Relaxed structures from a DFT study of interstitial Cu in MgF2 (P42/mnm)

They can include metastable forms and reference structures, such as a clean host or a free molecule. Learned potentials proposed many of the starting structures, and made any amorphous part.

A periodic cell (CuF52Mg26, charge -1), relaxed in r2SCAN:
79
Lattice="9.2388 0 -3.0447 0 4.6194 -9.1341 4.6194 9.2388 0" pbc="T T T"
F 8.283 10.04 -10.774
Mg 6.939 6.956 -10.665
Mg 11.556 11.532 -10.65
F 10.21 12.972 -10.681
F 8.278 5.509 -10.618
F 10.214 8.439 -10.546
Cu 2.322 4.64 -9.162
F 10.651 5.991 -9.151
Mg 4.755 4.627 -9.12
Mg 9.221 4.608 -9.128
F 6.113 6.03 -9.118
F 3.196 7.894 -9.137
F 7.841 7.874 -9.136
Mg 4.628 9.242 -9.135
Mg 9.178 9.351 -9.126
F 6.048 10.598 -9.134
F 10.676 10.637 -9.107
F 8.316 11.901 -9.117
F 12.406 12.48 -9.1
F 8.354 5.556 -7.616
Mg 2.293 6.945 -7.633
Mg 6.956 6.955 -7.591
Mg 11.529 6.95 -7.65
F 5.543 8.331 -7.606
F 10.128 8.343 -7.633
F 3.734 10.162 -7.611
F 12.976 10.164 -7.617
Mg 11.562 11.545 -7.597
Mg 6.951 11.552 -7.623
F 5.594 3.744 -7.549
F 3.955 5.759 -7.505
F 8.251 10.041 -7.501
F 5.314 12.751 -7.527
F 7.858 3.23 -6.086
F 3.223 3.255 -6.091
Mg 4.648 4.655 -6.065
Mg 9.241 4.652 -6.106
F 10.632 6.049 -6.126
F 7.875 7.811 -6.05
F 3.209 7.879 -6.082
Mg 4.634 9.241 -6.094
Mg 9.261 9.212 -6.074
F 6.046 10.62 -6.065
F 10.637 10.642 -6.099
F 6.116 5.994 -6.042
F 10.238 3.807 -4.671
Mg 2.323 2.315 -4.57
Mg 6.937 2.323 -4.588
F 0.898 3.7 -4.569
F 5.519 3.699 -4.559
F 3.725 5.564 -4.554
Mg 11.548 6.915 -4.587
F 5.542 8.306 -4.587
F 10.149 8.309 -4.566
F 12.905 10.125 -4.646
F 8.366 10.165 -4.568
F 8.376 5.521 -4.548
Mg 6.973 6.915 -4.531
Mg 9.107 0.031 -3.06
F 1.421 1.372 -3.053
F 6.116 1.369 -3.088
F 7.821 3.228 -3.076
F 3.202 3.262 -3.075
Mg 9.32 4.516 -3.054
F 6.048 5.992 -3.053
F 12.387 7.848 -3.058
F 3.154 7.864 -3.092
Mg 4.62 9.208 -3.073
Mg 9.285 9.256 -3.05
F 10.157 1.928 -3.043
Mg 4.622 4.631 -3.042
F 10.658 5.997 -3.046
F 7.856 7.87 -3.03
F 3.987 1.159 -1.632
F 5.315 8.117 -1.622
Mg 2.313 2.306 -1.516
F 5.524 3.709 -1.527
F 3.716 5.537 -1.527
Mg 6.971 6.915 -1.502

A periodic cell (CuF128Mg64, charge +1), relaxed in r2SCAN:
193
Lattice="-9.2388 -9.2388 0 9.2388 -9.2388 0 0 -9.2388 12.1788" pbc="T T T"
F 1.235 -16.907 -0.001
F -1.392 -15.27 -0.001
F 3.21 -15.261 -0.001
Mg -0.008 -13.846 -0.001
F 1.398 -12.461 -0.001
F -3.227 -12.446 0
F -5.855 -10.807 0.003
F 7.76 -10.678 0
F -1.423 -10.624 -0.001
F 3.223 -10.647 0
Cu -6.931 -9.239 0.017
Mg 0.003 -9.234 -0.001
Mg 4.616 -9.244 0
Mg 8.975 -9.238 -0.001
F 6.043 -7.854 0
F -3.141 -7.8 -0.001
F 1.396 -7.83 0
F -1.388 -5.993 0
F 3.221 -6.016 0
Mg -4.618 -4.619 0
Mg -0.002 -4.619 -0.001
Mg 4.627 -4.631 0
F -3.232 -3.245 0
F 1.409 -3.216 0
Mg -2.328 -16.149 1.534
F -3.706 -14.764 1.52
F 0.912 -14.731 1.534
F -5.534 -12.986 1.535
F -0.914 -12.953 1.52
F 3.702 -12.969 1.527
Mg -2.291 -11.566 1.534
Mg 6.894 -11.581 1.54
Mg 2.309 -11.549 1.522
F -8.381 -10.184 1.483
F 0.906 -10.153 1.517
F 5.524 -10.158 1.523
F -5.478 -8.292 1.483
F -0.906 -8.321 1.523
F 3.713 -8.325 1.517
Mg -2.275 -6.897 1.54
Mg 2.311 -6.927 1.523
F -3.715 -5.534 1.526
F 0.918 -5.508 1.526
F -0.904 -3.704 1.526
F -0.944 -17.569 1.557
Mg 2.33 -16.048 1.577
Mg -6.95 -11.667 1.578
F -3.674 -10.145 1.557
F -3.224 -17.071 3.048
F 1.426 -17.089 3.002
F -1.401 -15.253 3.045
F -3.219 -12.462 3.044
F 1.397 -12.457 3.044
F -6.045 -10.627 3.002
F -1.395 -10.647 3.049
F 3.223 -10.639 3.038
F 7.84 -10.642 3.034
Mg 0.003 -9.241 3.043
Mg 4.617 -9.236 3.042
F -3.221 -7.834 3.034
F 1.397 -7.838 3.038
F 3.222 -6.021 3.045
Mg -0.009 -18.478 3.069
F 3.233 -15.246 3.085
Mg -4.609 -13.874 3.058
Mg -0.011 -13.842 3.058
Mg 4.629 -13.85 3.062
F -7.853 -12.47 3.085
F 6.018 -12.466 3.06
Mg -4.61 -9.238 3.068
F -1.398 -6.011 3.059
Mg -0.009 -4.627 3.062
F 0.916 -19.381 4.564
F -0.899 -17.561 4.57
F 3.704 -17.573 4.564
Mg -2.308 -16.168 4.573
Mg 2.306 -16.174 4.589
F -3.706 -14.771 4.573
F 0.907 -14.779 4.558
F 5.533 -14.769 4.574
F -5.526 -12.937 4.557
F -0.913 -12.945 4.573
F 3.712 -12.943 4.573
F 8.326 -12.946 4.574
Mg -6.924 -11.542 4.589
Mg -2.312 -11.549 4.573
Mg 2.311 -11.546 4.56
Mg 6.931 -11.545 4.575
F -3.719 -10.154 4.57
F 0.913 -10.148 4.564
F 5.532 -10.147 4.561
F -0.913 -8.33 4.56
F 3.707 -8.329 4.564
Mg -2.311 -6.932 4.574
Mg 2.308 -6.932 4.56
F 0.908 -5.534 4.573
F 1.401 -21.696 6.097
F -1.4 -19.871 6.089
F 3.22 -19.871 6.093
Mg -0.001 -18.477 6.101
Mg 4.621 -18.477 6.101
F -3.22 -17.083 6.09
F 1.4 -17.083 6.093
F -6.021 -15.258 6.082
F -1.397 -15.26 6.089
F 3.218 -15.258 6.097
Mg -4.622 -13.856 6.087
Mg 0.001 -13.86 6.087
Mg 4.618 -13.856 6.092
F -3.223 -12.456 6.089
F 1.401 -12.458 6.082
F 6.016 -12.455 6.089
F -1.4 -10.633 6.09
F 3.219 -10.633 6.085
Mg -0.002 -9.239 6.077
Mg 4.62 -9.238 6.077
F -3.22 -7.844 6.089
F 1.399 -7.845 6.085
F -1.396 -6.022 6.089
Mg 0.002 -4.621 6.091
F -0.914 -22.184 7.605
Mg -2.312 -20.787 7.606
Mg 2.311 -20.784 7.618
F -3.721 -19.393 7.609
F 0.912 -19.387 7.615
F -5.536 -17.574 7.614
F -0.913 -17.568 7.618
F 3.706 -17.568 7.614
Mg -6.934 -16.174 7.589
Mg -2.312 -16.171 7.604
Mg 2.308 -16.169 7.618
Mg 6.931 -16.168 7.605
F -8.332 -14.779 7.62
F -3.708 -14.77 7.605
F 0.908 -14.773 7.605
F 5.533 -14.771 7.606
F -5.529 -12.943 7.606
F -0.913 -12.947 7.605
F 3.712 -12.937 7.621
Mg -2.308 -11.545 7.604
Mg 2.314 -11.543 7.589
F -3.707 -10.147 7.618
F 0.915 -10.143 7.615
F -0.9 -8.323 7.609
Mg -0.011 -23.082 9.12
F -3.219 -21.702 9.133
F 1.396 -21.696 9.134
F -1.395 -19.884 9.13
F 3.222 -19.878 9.14
Mg -4.612 -18.477 9.11
Mg 0.002 -18.479 9.136
Mg 4.616 -18.475 9.136
F -3.222 -17.073 9.145
F 1.397 -17.076 9.14
F 6.014 -17.07 9.129
F 3.223 -15.259 9.134
F 7.838 -15.254 9.134
F -6.007 -15.248 9.095
F -1.399 -15.25 9.119
Mg -4.612 -13.85 9.117
Mg -0.01 -13.866 9.116
Mg 4.63 -13.873 9.12
F -3.222 -12.466 9.118
F 1.386 -12.469 9.095
F -1.398 -10.643 9.145
Mg -0.009 -9.239 9.11
F -7.814 -17.09 9.175
F 3.194 -10.627 9.175
F 0.913 -23.971 10.643
Mg -2.291 -20.806 10.644
F -3.675 -19.386 10.62
F 8.293 -17.571 10.621
Mg -6.91 -16.054 10.603
Mg -2.275 -16.135 10.639
Mg 6.91 -16.15 10.644
F 3.706 -12.983 10.644
Mg 2.29 -11.664 10.602
Mg -2.346 -11.581 10.638
F -0.914 -22.191 10.657
F 3.702 -22.207 10.652
Mg 2.308 -20.789 10.655
F 0.907 -19.391 10.661
F 5.525 -19.396 10.654
F -0.905 -17.558 10.655
F 3.713 -17.564 10.661
F -5.481 -17.536 10.699
Mg 2.311 -16.166 10.656
F -3.716 -14.773 10.652
F 5.533 -14.763 10.658
F 0.918 -14.748 10.651
F -0.905 -12.943 10.652
F 0.862 -10.181 10.698
Mg -4.357 -18.479 12.177

A periodic cell (CuF128Mg64, charge +3, atomic moments summing to 1.9 μB), relaxed in r2SCAN:
193
Lattice="-9.2388 -9.2388 0 9.2388 -9.2388 0 0 -9.2388 12.1788" pbc="T T T"
Mg 0.002 -9.244 -0.001
Mg 7.832 -9.027 0
F 3.254 -6.045 -0.001
Mg 4.635 -4.641 -0.001
F -1.346 -1.613 -0.001
F -5.815 -8.507 1.258
F -8.11 -10.072 1.359
F -3.693 -14.744 1.514
F 0.872 -14.702 1.522
F -5.503 -13.004 1.528
F -0.944 -12.964 1.527
F 3.687 -13.005 1.524
Mg 6.931 -11.692 1.548
Mg -2.297 -11.57 1.549
Mg 2.313 -11.558 1.521
F 0.91 -10.164 1.505
F 5.686 -10.11 1.455
F -0.934 -8.352 1.516
F 3.779 -8.338 1.497
Mg 2.337 -6.956 1.522
Mg -2.286 -6.919 1.533
F -3.706 -5.538 1.518
F 0.961 -5.529 1.529
F -0.889 -3.79 1.525
F -0.93 -17.513 1.633
Mg -2.289 -16.017 1.627
Mg 2.282 -15.962 1.595
Mg -6.943 -11.782 1.615
F -3.73 -10.162 1.592
F 1.435 -17.071 2.99
F -3.195 -17.043 3.04
F 1.407 -12.446 3.035
F -6.038 -10.684 3.005
F 3.283 -10.657 3.003
F 7.935 -10.675 2.963
Mg 0.009 -9.253 3.033
Mg 4.671 -9.242 3.029
F -3.311 -7.857 2.987
F 1.414 -7.856 3.024
F -1.405 -6.062 3.05
F 3.251 -6.041 3.034
Mg 0.019 -18.448 3.1
F 3.282 -15.302 3.073
F -1.372 -15.215 3.114
Mg -4.6 -13.884 3.085
Mg 4.643 -13.861 3.063
Mg 0.002 -13.804 3.086
F -7.89 -12.475 3.105
F -3.224 -12.463 3.058
F 6.026 -12.465 3.063
F -1.399 -10.657 3.052
Mg -0.004 -4.692 3.069
Mg -4.601 -9.336 3.155
F 0.941 -14.778 4.548
Mg 2.335 -11.546 4.544
F 0.937 -10.151 4.546
F 5.595 -10.143 4.524
F -0.929 -8.357 4.541
F 3.732 -8.352 4.534
F 0.948 -19.373 4.555
F -0.894 -17.57 4.584
F 3.691 -17.623 4.569
Mg -2.298 -16.172 4.615
Mg 2.326 -16.184 4.608
F -3.688 -14.774 4.583
F 5.541 -14.787 4.56
F -5.529 -12.954 4.566
F -0.897 -12.951 4.598
F 3.711 -12.965 4.556
F 8.338 -12.977 4.557
Mg -6.928 -11.567 4.62
Mg -2.287 -11.57 4.596
Mg 6.975 -11.557 4.567
F -3.692 -10.186 4.623
Mg -2.325 -6.961 4.558
Mg 2.332 -6.954 4.55
F 0.935 -5.558 4.569
Mg 4.635 -9.259 6.039
F 1.406 -21.705 6.114
F -1.363 -19.888 6.071
Mg 0.015 -18.484 6.121
F -3.223 -17.099 6.102
F 1.413 -17.095 6.1
F -5.992 -15.282 6.073
F -1.378 -15.285 6.117
F 3.248 -15.284 6.102
Mg -4.607 -13.864 6.099
Mg 0.021 -13.884 6.096
Mg 4.632 -13.863 6.076
F -3.208 -12.464 6.11
F 1.406 -12.465 6.061
F 6.029 -12.463 6.066
F -5.997 -10.653 6.108
F -1.363 -10.65 6.103
F 3.243 -10.651 6.067
Mg -4.606 -9.26 6.137
Mg 0.016 -9.246 6.056
F -3.227 -7.859 6.075
F 1.412 -7.856 6.075
F -1.38 -6.045 6.059
Mg 0.02 -4.645 6.08
F -0.899 -22.189 7.577
Mg -2.287 -20.806 7.579
Mg 2.334 -20.787 7.632
F -3.695 -19.423 7.555
F 0.937 -19.39 7.63
F -5.548 -17.621 7.606
F -0.926 -17.596 7.635
F 3.73 -17.592 7.641
Mg -6.913 -16.183 7.567
Mg -2.323 -16.201 7.619
Mg 2.332 -16.194 7.626
Mg 6.941 -16.173 7.561
F -8.3 -14.779 7.625
F -3.696 -14.787 7.614
F 0.937 -14.797 7.606
F 5.551 -14.775 7.591
F -5.527 -12.965 7.62
F -0.9 -12.977 7.617
F 3.71 -12.956 7.611
Mg -2.263 -11.558 7.609
Mg 2.313 -11.566 7.556
F 0.948 -10.135 7.62
F -0.896 -8.332 7.592
F -3.644 -10.143 7.65
Mg -4.604 -18.569 9.024
Mg 0 -23.043 9.088
F -3.222 -21.705 9.116
F 1.406 -21.687 9.14
F -1.399 -19.897 9.125
Mg 0.009 -18.494 9.143
Mg 4.669 -18.482 9.147
F 6.042 -17.043 9.134
F -5.959 -15.3 9.102
F -1.403 -15.301 9.126
F 3.253 -15.281 9.142
F 7.865 -15.215 9.063
Mg -4.595 -13.862 9.113
Mg -0.003 -13.93 9.104
Mg 4.64 -13.886 9.091
F -3.212 -12.465 9.113
F 1.35 -12.476 9.071
Mg 0.019 -9.211 9.077
F 3.281 -19.896 9.173
F -7.805 -17.071 9.185
F -3.309 -17.097 9.189
F 1.415 -17.097 9.153
F -1.304 -10.676 9.212
F 3.202 -10.684 9.169
F 8.307 -17.515 10.543
F -0.944 -22.203 10.648
Mg -2.297 -20.809 10.624
F -3.726 -19.399 10.582
Mg -2.287 -16.157 10.642
Mg -6.958 -15.961 10.579
Mg 6.948 -16.019 10.55
F 0.959 -14.768 10.646
F 3.737 -13.005 10.648
Mg 2.297 -11.783 10.558
Mg -2.307 -11.691 10.627
F 0.87 -23.94 10.652
F 3.687 -22.243 10.651
Mg 2.312 -20.798 10.654
F 0.909 -19.403 10.671
F 5.686 -19.35 10.719
F -0.934 -17.59 10.661
F 3.776 -17.577 10.677
Mg 2.337 -16.195 10.654
F -3.705 -14.774 10.658
F 5.546 -14.744 10.664
F -0.888 -13.029 10.651
F 1.129 -10.074 10.812
F -5.813 -17.749 10.911
F 1.251 -26.144 12.173
F -1.378 -24.527 12.177
Mg -0.032 -23.033 12.177
F -3.261 -21.652 12.177
F 1.393 -21.693 12.177
F -5.946 -19.994 12.177
F 3.258 -19.931 12.177
F -1.476 -19.848 12.176
Mg -4.295 -18.568 12.177
Cu -7.094 -18.505 12.175
Mg 4.582 -18.525 12.175
F 6.222 -17.173 12.177
F 1.42 -17.093 12.178
F -3.236 -17.032 12.177
F -6.025 -15.295 12.177
F -1.382 -15.291 12.177
Mg -4.618 -13.872 12.177
Mg 0.02 -13.93 12.177
F -3.236 -12.496 12.178
F 1.419 -12.478 12.176

A periodic cell (CuF128Mg64, charge -1), relaxed in r2SCAN:
193
Lattice="-9.2388 -9.2388 0 9.2388 -9.2388 0 0 -9.2388 12.1788" pbc="T T T"
F 6.019 -12.458 0.007
F 1.401 -12.447 0.002
F -1.399 -6.02 0.008
F 3.225 -6.033 0.002
Mg -4.611 -4.615 0.004
Mg -0.007 -4.623 0.004
Cu -6.923 -9.237 0.724
F -0.959 -17.588 1.541
Mg -2.315 -16.157 1.518
Mg 2.319 -16.104 1.546
F -3.708 -14.766 1.513
F -0.909 -12.949 1.514
F 3.712 -12.938 1.525
Mg -6.92 -11.606 1.539
Mg -2.304 -11.559 1.516
Mg 2.308 -11.546 1.524
Mg 6.95 -11.529 1.536
F 5.515 -10.152 1.52
F -3.661 -10.127 1.539
F 0.913 -10.143 1.522
F -0.89 -8.324 1.521
F 3.709 -8.335 1.523
Mg -2.333 -6.953 1.537
Mg 2.316 -6.931 1.524
F -3.696 -5.514 1.533
F 0.912 -5.539 1.526
F -0.92 -3.721 1.533
F 0.936 -14.69 1.566
F -5.555 -13.033 1.571
F -8.705 -10.517 1.673
F -5.142 -7.924 1.697
F -1.404 -15.245 3.046
Mg 4.622 -13.851 3.049
F -3.216 -12.469 3.045
F -1.387 -10.649 3.05
F 3.221 -10.634 3.046
Mg -0.002 -9.237 3.046
Mg 4.624 -9.241 3.046
F 1.404 -7.845 3.046
F -1.393 -6.012 3.05
Mg 0.001 -4.625 3.047
Mg -0.027 -18.497 3.055
F -3.231 -17.067 3.05
F 1.339 -17.024 3.11
F 3.162 -15.159 3.108
Mg -4.611 -13.883 3.057
Mg -0.007 -13.833 3.054
F -7.79 -12.54 3.098
F 6.016 -12.465 3.051
F 1.394 -12.431 3.061
F -5.954 -10.694 3.117
F 7.715 -10.585 3.121
Mg -4.594 -9.215 3.051
F -3.084 -7.9 3.126
F 3.23 -6.048 3.063
F 0.904 -19.405 4.583
F -0.921 -17.568 4.589
F 3.715 -17.546 4.583
Mg -2.301 -16.169 4.564
Mg 2.296 -16.15 4.582
F -3.701 -14.78 4.58
F 5.537 -14.773 4.571
F 0.895 -14.743 4.593
F -5.519 -12.976 4.593
F -0.918 -12.934 4.579
F 3.728 -12.924 4.582
F 8.326 -12.944 4.571
Mg -6.918 -11.564 4.581
Mg 6.9 -11.558 4.587
Mg -2.319 -11.544 4.563
Mg 2.32 -11.541 4.572
F 5.496 -10.159 4.587
F -3.7 -10.146 4.59
F 0.918 -10.149 4.568
F -0.867 -8.319 4.591
F 3.707 -8.33 4.568
Mg -2.274 -6.921 4.587
Mg 2.305 -6.939 4.573
F 0.899 -5.551 4.58
F -1.409 -19.879 6.099
Mg -4.624 -18.469 6.088
Mg -0.002 -18.484 6.088
Mg 4.621 -18.469 6.085
F -3.217 -17.075 6.088
F 1.389 -17.075 6.098
F -6.02 -15.265 6.093
F 3.212 -15.252 6.103
F 7.851 -15.251 6.104
F -1.398 -15.249 6.087
Mg -9.234 -13.852 6.084
Mg -4.617 -13.869 6.098
Mg 4.618 -13.867 6.085
Mg -0.004 -13.845 6.097
F -7.833 -12.462 6.102
F -3.222 -12.464 6.087
F 1.404 -12.454 6.092
F 6.014 -12.469 6.103
F -6.012 -10.638 6.098
F -1.401 -10.641 6.088
F 3.219 -10.631 6.096
Mg 0.011 -9.251 6.09
F -3.206 -7.838 6.1
F 1.407 -7.849 6.097
F -0.916 -22.18 7.595
Mg -2.316 -20.788 7.615
Mg 2.319 -20.776 7.61
F -3.702 -19.385 7.595
F 0.918 -19.38 7.605
F -5.525 -17.56 7.597
F -0.903 -17.567 7.608
F 3.7 -17.573 7.602
Mg -6.935 -16.169 7.615
Mg -2.295 -16.16 7.602
Mg 2.299 -16.177 7.611
Mg 6.941 -16.172 7.616
F -8.33 -14.761 7.601
F -3.703 -14.768 7.612
F 0.907 -14.767 7.612
F 5.541 -14.779 7.594
F 3.716 -12.958 7.602
F -5.528 -12.948 7.613
F -0.917 -12.947 7.611
Mg -2.324 -11.554 7.602
Mg 2.322 -11.551 7.615
F 0.912 -10.159 7.6
F -3.717 -10.148 7.607
F -0.911 -8.335 7.598
Mg -0.006 -23.064 9.113
F -3.219 -21.708 9.13
F 1.388 -21.655 9.109
F -1.374 -19.895 9.119
F 3.218 -19.87 9.133
Mg -4.596 -18.465 9.113
Mg 0.008 -18.482 9.13
Mg 4.612 -18.471 9.128
F -7.853 -17.079 9.121
F -3.186 -17.067 9.102
F 1.4 -17.083 9.134
F 5.997 -17.061 9.119
F 3.235 -15.303 9.109
F 7.844 -15.251 9.13
F -6.023 -15.247 9.11
F -1.388 -15.248 9.123
Mg -4.624 -13.867 9.137
Mg 4.632 -13.896 9.112
Mg 0.004 -13.849 9.137
F -3.231 -12.467 9.121
F 1.404 -12.468 9.109
F -1.428 -10.652 9.104
F 3.241 -10.641 9.121
Mg -0.015 -9.254 9.117
F 0.973 -23.878 10.574
F 5.507 -19.393 10.639
F -3.614 -19.336 10.593
F -0.885 -17.561 10.641
F 8.239 -17.621 10.596
F -5.448 -17.484 10.57
Mg -2.289 -16.163 10.645
F 3.644 -13.089 10.568
Mg -2.33 -11.555 10.644
F 0.837 -10.227 10.582
F -0.909 -22.183 10.653
F 3.72 -22.174 10.65
Mg -2.297 -20.792 10.652
Mg 2.307 -20.791 10.655
F 0.913 -19.388 10.656
F 3.708 -17.568 10.654
Mg 2.315 -16.163 10.655
Mg 6.922 -16.165 10.653
Mg -6.947 -16.149 10.652
F -3.698 -14.764 10.655
F 0.903 -14.778 10.65
F 5.536 -14.772 10.654
F -0.92 -12.953 10.654
Mg 2.334 -11.573 10.651
F 1.001 -25.913 12.032
F -5.606 -20.307 12.024
F 7.76 -19.857 12.143
F -3.142 -17.102 12.143
F -1.413 -24.486 12.169
F 3.199 -24.447 12.162
Mg 0.03 -23.128 12.166
F -3.201 -21.709 12.167
F -1.392 -19.875 12.175
F 3.215 -19.874 12.177
Mg -4.552 -18.486 12.15
Mg 0.003 -18.472 12.176
Mg 4.618 -18.482 12.175
Mg 9.168 -18.475 12.155
F 1.407 -17.08 12.178
F 6.012 -17.079 12.176
Mg 4.592 -13.824 12.165
F 1.419 -12.504 12.163

A periodic cell (CuF128Mg64, atomic moments summing to 0.6 μB), relaxed in r2SCAN:
193
Lattice="-9.2388 -9.2388 0 9.2388 -9.2388 0 0 -9.2388 12.1788" pbc="T T T"
F -1.395 -6.01 0.005
F -3.223 -3.235 0.006
Cu -6.923 -9.244 0.729
F -0.943 -17.588 1.536
Mg -2.314 -16.164 1.521
F -3.695 -14.772 1.512
F 0.909 -14.7 1.542
F -5.53 -13.024 1.543
F 3.705 -12.958 1.522
F -0.924 -12.949 1.513
Mg -2.308 -11.559 1.517
Mg 6.925 -11.552 1.534
Mg 2.309 -11.55 1.52
F 0.909 -10.152 1.518
F 5.519 -10.156 1.519
F -3.677 -10.133 1.533
F -0.898 -8.327 1.52
F 3.712 -8.334 1.519
Mg -2.304 -6.933 1.534
Mg 2.314 -6.935 1.521
F -3.713 -5.537 1.529
F 0.916 -5.528 1.523
F -0.906 -3.709 1.53
Mg 2.314 -16.036 1.558
Mg -6.93 -11.684 1.556
F -8.572 -10.393 1.615
F -5.287 -8.081 1.617
F -3.221 -17.076 3.049
F -1.401 -15.256 3.043
F -3.219 -12.465 3.042
F 6.019 -12.469 3.049
F 1.393 -12.446 3.049
F -1.397 -10.648 3.044
F 3.223 -10.641 3.039
Mg 0 -9.243 3.042
Mg 4.623 -9.242 3.043
F 1.4 -7.845 3.039
F -1.397 -6.016 3.048
F 3.229 -6.038 3.05
Mg -0.037 -18.486 3.072
F 1.375 -17.051 3.054
F 3.191 -15.193 3.098
Mg -4.602 -13.885 3.054
Mg 4.629 -13.85 3.054
Mg -0.018 -13.835 3.054
F -7.812 -12.526 3.095
F -5.994 -10.672 3.058
F 7.77 -10.618 3.084
Mg -4.583 -9.236 3.069
F -3.149 -7.867 3.084
Mg -0.006 -4.636 3.053
F 0.909 -19.396 4.574
F -0.914 -17.567 4.587
F 3.711 -17.564 4.572
Mg -2.305 -16.169 4.57
Mg 2.299 -16.166 4.584
F -3.701 -14.777 4.575
F 0.897 -14.763 4.571
F 5.535 -14.773 4.569
F -5.517 -12.959 4.572
F 8.326 -12.951 4.569
F -0.917 -12.942 4.575
F 3.724 -12.932 4.575
Mg -6.92 -11.557 4.584
Mg -2.314 -11.552 4.567
Mg 6.914 -11.559 4.581
Mg 2.315 -11.546 4.564
F -3.705 -10.155 4.586
F 0.914 -10.152 4.562
F 5.514 -10.158 4.572
F -0.89 -8.328 4.572
F 3.71 -8.331 4.563
Mg -2.291 -6.928 4.58
Mg 2.308 -6.938 4.564
F 0.899 -5.551 4.574
F -1.404 -19.88 6.091
Mg -0.001 -18.487 6.098
Mg 4.62 -18.475 6.096
F -3.218 -17.08 6.087
F 1.394 -17.083 6.095
F -6.019 -15.262 6.082
F -1.398 -15.257 6.089
F 3.214 -15.26 6.097
Mg -4.618 -13.863 6.092
Mg -0.001 -13.856 6.092
Mg 4.618 -13.867 6.086
F -7.835 -12.463 6.097
F -3.22 -12.463 6.088
F 1.402 -12.46 6.082
F 6.014 -12.467 6.095
F -6.015 -10.64 6.095
F -1.4 -10.642 6.086
F 3.219 -10.635 6.085
Mg 0.005 -9.247 6.082
Mg 4.618 -9.237 6.082
F -3.215 -7.843 6.092
F 1.404 -7.849 6.085
F -1.393 -6.02 6.095
Mg 0.002 -4.62 6.086
F -0.914 -22.186 7.6
Mg -2.314 -20.79 7.608
Mg 2.315 -20.786 7.614
F -3.708 -19.388 7.599
F 0.916 -19.389 7.611
F -5.53 -17.565 7.598
F -0.909 -17.572 7.614
F 3.702 -17.574 7.609
Mg -6.934 -16.17 7.598
Mg -2.305 -16.168 7.604
Mg 2.304 -16.175 7.614
Mg 6.934 -16.173 7.61
F -8.329 -14.769 7.606
F -3.706 -14.771 7.607
F 0.909 -14.771 7.609
F 5.534 -14.778 7.6
F -5.529 -12.951 7.61
F -0.913 -12.95 7.607
F 3.709 -12.956 7.605
Mg -2.313 -11.552 7.605
Mg 2.317 -11.551 7.598
F -3.711 -10.151 7.613
F 0.913 -10.155 7.601
F -0.91 -8.336 7.601
Mg -0.006 -23.083 9.117
F -3.22 -21.706 9.127
F 1.393 -21.682 9.124
F -1.38 -19.895 9.119
F 3.22 -19.878 9.135
Mg -4.614 -18.469 9.11
Mg 0.005 -18.485 9.132
Mg 4.614 -18.477 9.131
F -7.843 -17.08 9.123
F -3.211 -17.067 9.123
F 1.398 -17.084 9.134
F 6 -17.066 9.122
F -6.015 -15.256 9.108
F -1.392 -15.252 9.121
F 3.227 -15.282 9.123
F 7.84 -15.257 9.128
Mg -4.618 -13.865 9.128
Mg 0 -13.856 9.128
Mg 4.626 -13.881 9.115
F -3.226 -12.469 9.121
F 1.396 -12.464 9.108
F -1.406 -10.654 9.124
F 3.225 -10.642 9.123
Mg -0.004 -9.251 9.113
F 0.935 -23.937 10.614
Mg -2.298 -20.797 10.641
F -3.639 -19.359 10.595
F 5.517 -19.397 10.645
F -0.894 -17.563 10.647
F 8.262 -17.6 10.601
F -5.493 -17.541 10.637
Mg -2.283 -16.154 10.641
Mg 6.918 -16.163 10.644
Mg -6.934 -16.133 10.625
F 0.908 -14.771 10.65
F 5.538 -14.771 10.649
F 3.684 -13.027 10.61
Mg -2.334 -11.569 10.642
Mg 2.316 -11.59 10.626
F 0.875 -10.18 10.64
F -0.917 -22.189 10.65
F 3.715 -22.189 10.65
Mg 2.31 -20.793 10.654
F 0.911 -19.393 10.658
F 3.708 -17.57 10.656
Mg 2.31 -16.171 10.654
F -3.704 -14.771 10.653
F -0.914 -12.952 10.653
F 1.15 -26.072 12.083
F -5.759 -20.14 12.078
Mg -4.476 -18.487 12.137
Mg 9.098 -18.477 12.142
F -1.395 -24.505 12.171
F 3.202 -24.47 12.163
Mg 0.001 -23.096 12.166
F -3.226 -21.692 12.163
F 1.397 -21.692 12.177
F -1.408 -19.872 12.172
F 3.22 -19.883 12.177
F 7.766 -19.881 12.157
Mg 0.002 -18.478 12.175
Mg 4.618 -18.484 12.174
F -3.147 -17.081 12.155
F 1.402 -17.08 12.177
F 6.025 -17.087 12.173
F 3.225 -15.272 12.177
Mg -4.613 -13.86 12.177
Mg -0.005 -13.863 12.177
Mg 4.619 -13.863 12.163
F 1.416 -12.49 12.163
